Relaxed structures: Ta3AlC2

Biaxial strain was applied to Ta3AlC2 in the (10-10) plane. Positive strain is tensile. The atoms and the rest of the lattice relaxed, so that the only stress is the imposed one.

Ta3AlC2 (P63/mmc), -2.4% biaxial strain in the (10-10) plane, relaxed in PBE:
{"group": "Cmcm", "cell": {"a": 3.026, "b": 5.452, "c": 18.797}, "sites": [["Al", "4c", 0, 0.0113, 0.75], ["C", "8f", 0, 0.3305, 0.069], ["Ta", "4a", 0, 0, 0], ["Ta", "8f", 0, 0.3386, 0.6354]]}

Ta3AlC2 (P63/mmc), -1.2% biaxial strain in the (10-10) plane, relaxed in PBE:
{"group": "Cmcm", "cell": {"a": 3.064, "b": 5.41, "c": 19.028}, "sites": [["Al", "4c", 0, 0.0054, 0.75], ["C", "8f", 0, 0.332, 0.0687], ["Ta", "4a", 0, 0, 0], ["Ta", "8f", 0, 0.3358, 0.6347]]}

Ta3AlC2 (P63/mmc), +1.2% biaxial strain in the (10-10) plane, relaxed in PBE:
{"group": "Cmcm", "cell": {"a": 3.138, "b": 5.335, "c": 19.49}, "sites": [["Al", "4c", 0, 0.0048, 0.25], ["C", "8f", 0, 0.3346, 0.068], ["Ta", "4a", 0, 0, 0], ["Ta", "8f", 0, 0.331, 0.6332]]}

Ta3AlC2 (P63/mmc), +2.4% biaxial strain in the (10-10) plane, relaxed in PBE:
{"group": "Cmcm", "cell": {"a": 3.175, "b": 5.304, "c": 19.721}, "sites": [["Al", "4c", 0, 0.0087, 0.25], ["C", "8f", 0, 0.3357, 0.0676], ["Ta", "4a", 0, 0, 0], ["Ta", "8f", 0, 0.3291, 0.6324]]}

Ta3AlC2 (P63/mmc), +2.4% biaxial strain in the (10-10) plane, other dimensions held, relaxed in PBE:
{"group": "Cmcm", "cell": {"a": 3.175, "b": 5.371, "c": 19.721}, "sites": [["Al", "4c", 0, 0.0053, 0.25], ["C", "8f", 0, 0.3348, 0.0675], ["Ta", "4a", 0, 0, 0], ["Ta", "8f", 0, 0.3307, 0.6321]]}
